Relaxed structures: GdRhSi

Films of GdRhSi with (110) faces were cut to different thicknesses. Each has the bulk's composition, and bare surfaces. The in-plane lattice was held at the bulk's, and all atoms relaxed.

The (110) surface of GdRhSi (Pnma), 3.7 Å film, spin-polarized, relaxed in PBEsol:
12
Lattice="8.2152 0 0 0 7.0662 0 0 0 16.2766" pbc="T T F"
Gd 1.704 0.727 6.783
Si 2.644 4.78 6.847
Rh 7.003 0.512 6.944
Gd 5.557 5.085 7.215
Si 4.688 0.852 7.668
Rh 3.446 2.816 7.94
Rh 1.009 4.25 8.337
Si 7.982 6.215 8.609
Gd 7.114 1.981 9.062
Rh 5.667 6.554 9.332
Si 1.811 2.286 9.43
Gd 2.751 6.339 9.494

The (110) surface of GdRhSi (Pnma), 7.3 Å film, spin-polarized, relaxed in PBEsol:
24
Lattice="8.2152 0 0 0 7.0662 0 0 0 19.9286" pbc="T T F"
Si 2.715 4.143 6.623
Rh 6.722 0.417 6.99
Gd 1.627 1.279 7.099
Gd 5.538 5.045 7.126
Si 4.559 0.823 7.873
Rh 0.838 4.077 7.975
Si 8.078 6.24 8.387
Rh 3.637 2.996 8.526
Gd 6.95 2.268 8.902
Gd 2.716 5.84 9.113
Rh 5.934 6.527 9.613
Si 1.602 2.761 9.831
Si 5.08 4.305 10.098
Rh 0.748 0.54 10.315
Gd 3.967 1.226 10.816
Gd 7.948 4.799 11.026
Rh 3.046 4.071 11.403
Si 6.82 0.827 11.542
Rh 5.844 2.989 11.953
Si 2.124 6.243 12.056
Gd 1.145 2.021 12.802
Gd 5.056 5.787 12.83
Rh 8.176 6.65 12.938
Si 3.967 2.924 13.306
